Relaxed structures: Mn2Sb2O5

In Mn2Sb2O5, every Mn atom was replaced by Mg or Hg. Each began in the structure of Mn2Sb2O5, and the atoms and the lattice relaxed within its symmetry.

Mg2Sb2O5 (P-3m1), held on the lattice of Mn2Sb2O5, relaxed in rev-vdW-DF2 (VASP):
{"group": "P-3m1", "cell": {"a": 3.349, "c": 12.649}, "sites": [["Mg", "2d", "1/3", "2/3", 0.9073], ["O", "1a", 0, 0, 0], ["O", "2d", "1/3", "2/3", 0.1788], ["O", "2d", "1/3", "2/3", 0.6042], ["Sb", "2c", 0, 0, 0.3147]]}
